Relaxed structures: Mg2ScNbO6

In Mg2ScNbO6, one Nb atom in 4 was replaced by Ru, Sn or Hf. All runs used one cell of 40 atoms, in which the atoms and the lattice relaxed.

Mg2ScNbO6 (R3), relaxed in PBEsol:
{"group": "R3", "cell": {"a": 5.199, "c": 14.007}, "sites": [["Mg", "3a", 0, 0, 0.0011], ["Mg", "3a", 0, 0, 0.5041], ["Nb", "3a", 0, 0, 0.7932], ["O", "9b", 0.0059, 0.7082, 0.8935], ["O", "9b", 0.0114, 0.3676, 0.0638], ["Sc", "3a", 0, 0, 0.2889]]}

Mg2ScNbO6 (R3), relaxed in r2SCAN+D3(BJ):
{"group": "R3", "cell": {"a": 5.185, "c": 13.989}, "sites": [["Mg", "3a", 0, 0, 0.0006], ["Mg", "3a", 0, 0, 0.5034], ["Nb", "3a", 0, 0, 0.793], ["O", "9b", 0.0026, 0.7062, 0.8937], ["O", "9b", 0.0122, 0.3653, 0.0641], ["Sc", "3a", 0, 0, 0.2887]]}

Ru substituting for Nb in Mg2ScNbO6 (R3), 1 in 4, spin-polarized, relaxed in r2SCAN:
{"group": "R3", "cell": {"a": 10.384, "c": 14.016}, "sites": [["Mg", "3a", 0, 0, 0.0006], ["Mg", "3a", 0, 0, 0.5036], ["Mg", "9b", 0.0027, 0.5015, 0.5023], ["Mg", "9b", 0.1665, 0.3349, 0.3349], ["Nb", "9b", 0.0003, 0.5002, 0.7932], ["O", "9b", 0.0157, 0.8466, 0.7312], ["O", "9b", 0.0171, 0.3449, 0.7298], ["O", "9b", 0.019, 0.185, 0.2265], ["O", "9b", 0.0198, 0.6855, 0.2274], ["O", "9b", 0.1491, 0.0043, 0.8922], ["O", "9b", 0.1559, 0.6731, 0.7303], ["O", "9b", 0.1609, 0.151, 0.3977], ["O", "9b", 0.1651, 0.4799, 0.2265], ["Ru", "3a", 0, 0, 0.7994], ["Sc", "3a", 0, 0, 0.2885], ["Sc", "9b", 0.0032, 0.5027, 0.2894]]}

Ru substituting for Nb in Mg2ScNbO6 (R3), 1 in 4, spin-polarized, relaxed in PBEsol:
{"group": "R3", "cell": {"a": 10.379, "c": 13.976}, "sites": [["Mg", "3a", 0, 0, 0.001], ["Mg", "3a", 0, 0, 0.5042], ["Mg", "9b", 0.0028, 0.5014, 0.5028], ["Mg", "9b", 0.1665, 0.3349, 0.3356], ["Nb", "9b", 0.0003, 0.5003, 0.7934], ["O", "9b", 0.0167, 0.8479, 0.7306], ["O", "9b", 0.018, 0.3459, 0.7295], ["O", "9b", 0.0197, 0.1846, 0.2265], ["O", "9b", 0.0203, 0.685, 0.2273], ["O", "9b", 0.1499, 0.0059, 0.8919], ["O", "9b", 0.155, 0.6731, 0.73], ["O", "9b", 0.1609, 0.1501, 0.3973], ["O", "9b", 0.164, 0.4792, 0.2265], ["Ru", "3a", 0, 0, 0.7996], ["Sc", "3a", 0, 0, 0.2887], ["Sc", "9b", 0.0032, 0.5027, 0.2896]]}

Ru substituting for Nb in Mg2ScNbO6 (R3), 1 in 4, spin-polarized, relaxed in r2SCAN+D3(BJ):
{"group": "R3", "cell": {"a": 10.352, "c": 13.96}, "sites": [["Mg", "3a", 0, 0, 0.0007], ["Mg", "3a", 0, 0, 0.5034], ["Mg", "9b", 0.0027, 0.5015, 0.5021], ["Mg", "9b", 0.1665, 0.3349, 0.335], ["Nb", "9b", 0.0003, 0.5002, 0.7931], ["O", "9b", 0.0155, 0.8461, 0.7312], ["O", "9b", 0.0169, 0.3444, 0.7298], ["O", "9b", 0.0187, 0.1852, 0.2267], ["O", "9b", 0.0195, 0.6857, 0.2275], ["O", "9b", 0.149, 0.0039, 0.8923], ["O", "9b", 0.1565, 0.6735, 0.7303], ["O", "9b", 0.1605, 0.1513, 0.3976], ["O", "9b", 0.1656, 0.4802, 0.2266], ["Ru", "3a", 0, 0, 0.7993], ["Sc", "3a", 0, 0, 0.2884], ["Sc", "9b", 0.0032, 0.5028, 0.2893]]}

Sn substituting for Nb in Mg2ScNbO6 (R3), 1 in 4, spin-polarized, relaxed in r2SCAN:
{"group": "R3", "cell": {"a": 10.423, "c": 14.08}, "sites": [["Mg", "3a", 0, 0, 0.0003], ["Mg", "3a", 0, 0, 0.5026], ["Mg", "9b", 0.0002, 0.4997, 0.0012], ["Mg", "9b", 0.0009, 0.5006, 0.5022], ["Nb", "9b", 0.0004, 0.5004, 0.7927], ["O", "9b", 0.0161, 0.344, 0.7311], ["O", "9b", 0.0163, 0.8349, 0.7296], ["O", "9b", 0.0197, 0.185, 0.2268], ["O", "9b", 0.0205, 0.6867, 0.2262], ["O", "9b", 0.1508, 0.0019, 0.8955], ["O", "9b", 0.1567, 0.6706, 0.7306], ["O", "9b", 0.161, 0.1493, 0.3972], ["O", "9b", 0.165, 0.4804, 0.2268], ["Sc", "3a", 0, 0, 0.2884], ["Sc", "9b", 0.0032, 0.5041, 0.2902], ["Sn", "3a", 0, 0, 0.7945]]}

Sn substituting for Nb in Mg2ScNbO6 (R3), 1 in 4, spin-polarized, relaxed in PBEsol:
{"group": "R3", "cell": {"a": 10.422, "c": 14.045}, "sites": [["Mg", "3a", 0, 0, 0.0006], ["Mg", "3a", 0, 0, 0.5031], ["Mg", "9b", 0.0003, 0.4998, 0.0018], ["Mg", "9b", 0.0007, 0.5007, 0.5027], ["Nb", "9b", 0.0003, 0.5003, 0.7929], ["O", "9b", 0.0169, 0.3448, 0.7307], ["O", "9b", 0.0172, 0.8348, 0.7293], ["O", "9b", 0.0205, 0.1845, 0.2267], ["O", "9b", 0.0214, 0.6863, 0.2261], ["O", "9b", 0.1515, 0.0025, 0.8958], ["O", "9b", 0.1556, 0.6704, 0.7303], ["O", "9b", 0.1609, 0.1482, 0.3968], ["O", "9b", 0.1638, 0.4796, 0.2266], ["Sc", "3a", 0, 0, 0.2886], ["Sc", "9b", 0.0031, 0.5039, 0.2902], ["Sn", "3a", 0, 0, 0.7943]]}

Sn substituting for Nb in Mg2ScNbO6 (R3), 1 in 4, spin-polarized, relaxed in r2SCAN+D3(BJ):
{"group": "R3", "cell": {"a": 10.391, "c": 14.024}, "sites": [["Mg", "3a", 0, 0, 0.0003], ["Mg", "3a", 0, 0, 0.5024], ["Mg", "9b", 0.0003, 0.4997, 0.0012], ["Mg", "9b", 0.0008, 0.5006, 0.502], ["Nb", "9b", 0.0003, 0.5003, 0.7927], ["O", "9b", 0.0001, 0.6465, 0.893], ["O", "9b", 0.0159, 0.3434, 0.7311], ["O", "9b", 0.016, 0.8344, 0.7297], ["O", "9b", 0.0193, 0.1852, 0.2269], ["O", "9b", 0.1506, 0.0015, 0.8956], ["O", "9b", 0.1573, 0.671, 0.7306], ["O", "9b", 0.1605, 0.1494, 0.3972], ["O", "9b", 0.1654, 0.4807, 0.2269], ["Sc", "3a", 0, 0, 0.2883], ["Sc", "9b", 0.0031, 0.5041, 0.2901], ["Sn", "3a", 0, 0, 0.7943]]}

Hf substituting for Nb in Mg2ScNbO6 (R3), 1 in 4, spin-polarized, relaxed in r2SCAN:
{"group": "R3", "cell": {"a": 10.429, "c": 14.098}, "sites": [["Hf", "3a", 0, 0, 0.791], ["Mg", "3a", 0, 0, 0.0008], ["Mg", "3a", 0, 0, 0.5025], ["Mg", "9b", 0.0009, 0.5012, 0.0008], ["Mg", "9b", 0.1659, 0.8325, 0.8357], ["Nb", "9b", 0.1663, 0.3336, 0.1262], ["O", "9b", 0.0156, 0.3427, 0.7316], ["O", "9b", 0.017, 0.8344, 0.7292], ["O", "9b", 0.0196, 0.1851, 0.2271], ["O", "9b", 0.0206, 0.6863, 0.226], ["O", "9b", 0.1501, 0.0012, 0.8963], ["O", "9b", 0.1567, 0.6694, 0.7308], ["O", "9b", 0.1611, 0.1488, 0.397], ["O", "9b", 0.1649, 0.4803, 0.2267], ["Sc", "3a", 0, 0, 0.2882], ["Sc", "9b", 0.0032, 0.5037, 0.2906]]}

Hf substituting for Nb in Mg2ScNbO6 (R3), 1 in 4, spin-polarized, relaxed in PBEsol:
{"group": "R3", "cell": {"a": 10.423, "c": 14.054}, "sites": [["Hf", "3a", 0, 0, 0.7913], ["Mg", "3a", 0, 0, 0.0011], ["Mg", "3a", 0, 0, 0.503], ["Mg", "9b", 0.0002, 0.5008, 0.503], ["Mg", "9b", 0.0008, 0.501, 0.0015], ["Nb", "9b", 0.1663, 0.3335, 0.1263], ["O", "9b", 0.0165, 0.3438, 0.7312], ["O", "9b", 0.0181, 0.8352, 0.729], ["O", "9b", 0.0204, 0.1846, 0.227], ["O", "9b", 0.0214, 0.6858, 0.2258], ["O", "9b", 0.1506, 0.0023, 0.8963], ["O", "9b", 0.156, 0.6696, 0.7305], ["O", "9b", 0.161, 0.1478, 0.3966], ["O", "9b", 0.1637, 0.4795, 0.2266], ["Sc", "3a", 0, 0, 0.2884], ["Sc", "9b", 0.0027, 0.5033, 0.2906]]}

Hf substituting for Nb in Mg2ScNbO6 (R3), 1 in 4, spin-polarized, relaxed in r2SCAN+D3(BJ):
{"group": "R3", "cell": {"a": 10.395, "c": 14.038}, "sites": [["Hf", "3a", 0, 0, 0.7907], ["Mg", "3a", 0, 0, 0.0008], ["Mg", "3a", 0, 0, 0.5023], ["Mg", "9b", 0.0011, 0.5011, 0.0009], ["Mg", "9b", 0.1659, 0.8325, 0.8355], ["Nb", "9b", 0.1663, 0.3336, 0.1262], ["O", "9b", 0.0155, 0.3421, 0.7316], ["O", "9b", 0.0167, 0.8338, 0.7293], ["O", "9b", 0.0193, 0.1852, 0.2272], ["O", "9b", 0.0203, 0.6865, 0.2261], ["O", "9b", 0.1499, 0.0006, 0.8964], ["O", "9b", 0.1574, 0.6699, 0.7308], ["O", "9b", 0.1607, 0.1489, 0.3969], ["O", "9b", 0.1654, 0.4806, 0.2268], ["Sc", "3a", 0, 0, 0.2881], ["Sc", "9b", 0.0031, 0.5037, 0.2905]]}
